Relaxed structures: Ta2W2Mo

In Ta2W2Mo, one W atom in 14 was replaced by V or Hf. All runs used one cell of 35 atoms, in which the atoms and the lattice relaxed.

Ta2W2Mo (R-3m), relaxed in r2SCAN:
{"group": "R-3m", "cell": {"a": 4.551, "c": 13.808}, "sites": [["Mo", "3a", 0, 0, 0], ["Ta", "6c", 0, 0, 0.2008], ["W", "6c", 0, 0, 0.4009]]}

Ta2W2Mo (R-3m), relaxed in PBEsol:
{"group": "R-3m", "cell": {"a": 4.524, "c": 13.742}, "sites": [["Mo", "3a", 0, 0, 0], ["Ta", "6c", 0, 0, 0.2008], ["W", "6c", 0, 0, 0.4006]]}

Ta2W2Mo (R-3m), relaxed in HSE06:
{"group": "R-3m", "cell": {"a": 4.547, "c": 13.758}, "sites": [["Mo", "3a", 0, 0, 0], ["Ta", "6c", 0, 0, 0.2006], ["W", "6c", 0, 0, 0.4011]]}

Ta2W2Mo (R-3m), relaxed in HSEsol:
{"group": "R-3m", "cell": {"a": 4.517, "c": 13.68}, "sites": [["Mo", "3a", 0, 0, 0], ["Ta", "6c", 0, 0, 0.2006], ["W", "6c", 0, 0, 0.401]]}

V substituting for W in Ta2W2Mo (R-3m), 1 in 14, relaxed in r2SCAN:
{"group": "R3", "cell": {"a": 12.032, "c": 13.782}, "sites": [["Mo", "3a", 0, 0, 0.9997], ["Mo", "9b", 0.0472, 0.8098, 0.6666], ["Mo", "9b", 0.1428, 0.4285, 0.0003], ["Ta", "3a", 0, 0, 0.2012], ["Ta", "3a", 0, 0, 0.7977], ["Ta", "9b", 0.0474, 0.81, 0.4664], ["Ta", "9b", 0.0476, 0.8096, 0.8673], ["Ta", "9b", 0.1427, 0.4285, 0.7994], ["Ta", "9b", 0.1434, 0.4296, 0.2011], ["V", "3a", 0, 0, 0.5981], ["W", "3a", 0, 0, 0.4015], ["W", "9b", 0.0477, 0.8095, 0.0675], ["W", "9b", 0.0479, 0.8095, 0.2658], ["W", "9b", 0.1429, 0.4285, 0.599], ["W", "9b", 0.1433, 0.4292, 0.4005]]}

V substituting for W in Ta2W2Mo (R-3m), 1 in 14, relaxed in PBEsol:
{"group": "R3", "cell": {"a": 11.957, "c": 13.718}, "sites": [["Mo", "3a", 0, 0, 0.0003], ["Mo", "9b", 0.0477, 0.2381, 0.6664], ["Mo", "9b", 0.1433, 0.714, 0.0001], ["Ta", "3a", 0, 0, 0.2023], ["Ta", "3a", 0, 0, 0.7989], ["Ta", "9b", 0.0473, 0.2369, 0.4656], ["Ta", "9b", 0.0474, 0.2381, 0.8672], ["Ta", "9b", 0.143, 0.7143, 0.7994], ["Ta", "9b", 0.1434, 0.7142, 0.2003], ["V", "3a", 0, 0, 0.4013], ["W", "3a", 0, 0, 0.5988], ["W", "9b", 0.0475, 0.2375, 0.2664], ["W", "9b", 0.0477, 0.2382, 0.0673], ["W", "9b", 0.1427, 0.7141, 0.5994], ["W", "9b", 0.1427, 0.7145, 0.4006]]}

V substituting for W in Ta2W2Mo (R-3m), 1 in 14, relaxed in HSE06:
{"group": "R3", "cell": {"a": 12.026, "c": 13.72}, "sites": [["Mo", "3a", 0, 0, 0.9997], ["Mo", "9b", 0.0469, 0.8096, 0.6665], ["Mo", "9b", 0.1426, 0.4283, 0.0004], ["Ta", "3a", 0, 0, 0.2012], ["Ta", "3a", 0, 0, 0.7971], ["Ta", "9b", 0.0471, 0.8098, 0.4667], ["Ta", "9b", 0.0477, 0.8097, 0.8669], ["Ta", "9b", 0.1429, 0.4285, 0.7997], ["Ta", "9b", 0.1433, 0.4297, 0.2009], ["V", "3a", 0, 0, 0.5973], ["W", "3a", 0, 0, 0.4025], ["W", "9b", 0.0479, 0.8098, 0.0677], ["W", "9b", 0.048, 0.8097, 0.2657], ["W", "9b", 0.1432, 0.4292, 0.4007], ["W", "9b", 0.1432, 0.4287, 0.5988]]}

V substituting for W in Ta2W2Mo (R-3m), 1 in 14, relaxed in HSEsol:
{"group": "R3", "cell": {"a": 11.941, "c": 13.646}, "sites": [["Mo", "3a", 0, 0, 0.9997], ["Mo", "9b", 0.047, 0.8098, 0.6665], ["Mo", "9b", 0.1427, 0.4284, 0.0003], ["Ta", "3a", 0, 0, 0.2012], ["Ta", "3a", 0, 0, 0.7971], ["Ta", "9b", 0.0472, 0.8098, 0.4667], ["Ta", "9b", 0.0477, 0.8097, 0.867], ["Ta", "9b", 0.1428, 0.4285, 0.7997], ["Ta", "9b", 0.1434, 0.4298, 0.201], ["V", "3a", 0, 0, 0.5977], ["W", "3a", 0, 0, 0.4022], ["W", "9b", 0.0478, 0.8097, 0.0675], ["W", "9b", 0.0479, 0.8096, 0.2659], ["W", "9b", 0.1432, 0.4286, 0.599], ["W", "9b", 0.1432, 0.4292, 0.4005]]}

Hf substituting for W in Ta2W2Mo (R-3m), 1 in 14, relaxed in r2SCAN:
{"group": "R3", "cell": {"a": 12.077, "c": 13.837}, "sites": [["Hf", "3a", 0, 0, 0.5998], ["Mo", "3a", 0, 0, 0.9998], ["Mo", "9b", 0.0476, 0.8058, 0.6681], ["Mo", "9b", 0.1432, 0.4284, 0.9999], ["Ta", "3a", 0, 0, 0.2008], ["Ta", "3a", 0, 0, 0.8031], ["Ta", "9b", 0.0473, 0.8105, 0.4664], ["Ta", "9b", 0.0475, 0.8094, 0.8675], ["Ta", "9b", 0.1388, 0.4241, 0.1996], ["Ta", "9b", 0.1435, 0.4288, 0.7993], ["W", "3a", 0, 0, 0.3966], ["W", "9b", 0.0473, 0.8093, 0.0673], ["W", "9b", 0.0477, 0.8094, 0.2654], ["W", "9b", 0.1426, 0.4286, 0.5992], ["W", "9b", 0.1431, 0.4293, 0.4008]]}

Hf substituting for W in Ta2W2Mo (R-3m), 1 in 14, relaxed in PBEsol:
{"group": "R3", "cell": {"a": 12.003, "c": 13.769}, "sites": [["Hf", "3a", 0, 0, 0.4], ["Mo", "3a", 0, 0, 0.0001], ["Mo", "9b", 0.0482, 0.2383, 0.6667], ["Mo", "9b", 0.1395, 0.7145, 0.9987], ["Ta", "3a", 0, 0, 0.1972], ["Ta", "3a", 0, 0, 0.7993], ["Ta", "9b", 0.0478, 0.2378, 0.8673], ["Ta", "9b", 0.0482, 0.2423, 0.4671], ["Ta", "9b", 0.1428, 0.7143, 0.7992], ["Ta", "9b", 0.1436, 0.7141, 0.2004], ["W", "3a", 0, 0, 0.6034], ["W", "9b", 0.0472, 0.2381, 0.0672], ["W", "9b", 0.0473, 0.2377, 0.2661], ["W", "9b", 0.1426, 0.7139, 0.5996], ["W", "9b", 0.1426, 0.7143, 0.401]]}

Hf substituting for W in Ta2W2Mo (R-3m), 1 in 14, relaxed in HSE06:
{"group": "R3", "cell": {"a": 12.073, "c": 13.782}, "sites": [["Hf", "3a", 0, 0, 0.4003], ["Mo", "3a", 0, 0, 0.0003], ["Mo", "9b", 0.0481, 0.2382, 0.6668], ["Mo", "9b", 0.1385, 0.714, 0.9985], ["Ta", "3a", 0, 0, 0.1964], ["Ta", "3a", 0, 0, 0.7995], ["Ta", "9b", 0.0479, 0.2429, 0.4673], ["Ta", "9b", 0.0483, 0.2379, 0.8673], ["Ta", "9b", 0.1426, 0.714, 0.7994], ["Ta", "9b", 0.1442, 0.7137, 0.1998], ["W", "3a", 0, 0, 0.6038], ["W", "9b", 0.0471, 0.2371, 0.2657], ["W", "9b", 0.0474, 0.2381, 0.0677], ["W", "9b", 0.1426, 0.7141, 0.5993], ["W", "9b", 0.1429, 0.7147, 0.4014]]}

Hf substituting for W in Ta2W2Mo (R-3m), 1 in 14, relaxed in HSEsol:
{"group": "R3", "cell": {"a": 11.988, "c": 13.705}, "sites": [["Hf", "3a", 0, 0, 0.5998], ["Mo", "3a", 0, 0, 0.9997], ["Mo", "9b", 0.0474, 0.8054, 0.6681], ["Mo", "9b", 0.1432, 0.4284, 0.9999], ["Ta", "3a", 0, 0, 0.2006], ["Ta", "3a", 0, 0, 0.8033], ["Ta", "9b", 0.0471, 0.8107, 0.4667], ["Ta", "9b", 0.0475, 0.8093, 0.8672], ["Ta", "9b", 0.1386, 0.424, 0.1994], ["Ta", "9b", 0.1436, 0.4288, 0.7994], ["W", "3a", 0, 0, 0.3963], ["W", "9b", 0.0474, 0.8093, 0.0672], ["W", "9b", 0.0479, 0.8095, 0.2654], ["W", "9b", 0.1426, 0.4285, 0.5992], ["W", "9b", 0.1431, 0.4294, 0.4008]]}
